Relaxed structures: ZrTiSn2Se8

Sheets with different numbers of (100) layers were taken from layered ZrTiSn2Se8, stacked as in the bulk. Indices refer to the conventional cell of the ordered crystal (P2/m). Each sheet stands free in vacuum, and its atoms and in-plane lattice relaxed.

ZrTiSn2Se8 (P2/m), relaxed in PBE+D3(BJ) (VASP):
{"group": "P2/m", "cell": {"a": 5.918, "b": 3.718, "c": 13.258, "beta": 91.22}, "sites": [["Se", "2m", 0.2622, 0, 0.3474], ["Se", "2m", 0.2692, 0, 0.8363], ["Se", "2n", 0.2566, 0.5, 0.5753], ["Se", "2n", 0.271, 0.5, 0.0841], ["Sn", "2n", 0.001, 0.5, 0.7471], ["Ti", "1c", 0, 0, 0.5], ["Zr", "1a", 0, 0, 0]]}

A sheet of ZrTiSn2Se8 (P2/m), 1 layer, relaxed in PBE+D3(BJ) (VASP):
12
Lattice="3.6755 0 0 0 13.2335 0 0 0 16.2069" pbc="T T F"
Se 0 2.16 6.439
Se 1.838 5.656 6.541
Se 1.838 12.109 6.501
Se 0 8.677 6.574
Sn 1.838 3.352 8.021
Zr 0 0 8.103
Ti 0 6.617 8.103
Sn 1.838 9.882 8.185
Se 0 4.557 9.633
Se 1.838 1.125 9.706
Se 1.838 7.577 9.666
Se 0 11.073 9.768

A sheet of ZrTiSn2Se8 (P2/m), 2 layers, relaxed in PBE+D3(BJ) (VASP):
24
Lattice="3.6802 0 0 0 13.2252 0 0 0 22.1233" pbc="T T F"
Se 0 2.145 6.334
Se 1.84 12.093 6.375
Se 0 8.573 6.537
Se 1.84 5.698 6.555
Sn 1.84 3.362 7.89
Sn 1.84 9.893 8.036
Zr 0 13.211 8.006
Ti 0 6.595 8.225
Se 1.84 1.096 9.588
Se 0 4.464 9.583
Se 0 11.043 9.644
Se 1.84 7.609 9.672
Se 0 2.057 12.479
Se 1.84 5.491 12.451
Se 0 8.635 12.54
Se 1.84 12.003 12.535
Ti 0 6.504 13.898
Sn 1.84 3.206 14.088
Zr 0 13.113 14.117
Sn 1.84 9.737 14.233
Se 0 4.526 15.586
Se 1.84 7.401 15.569
Se 1.84 1.006 15.749
Se 0 10.954 15.789
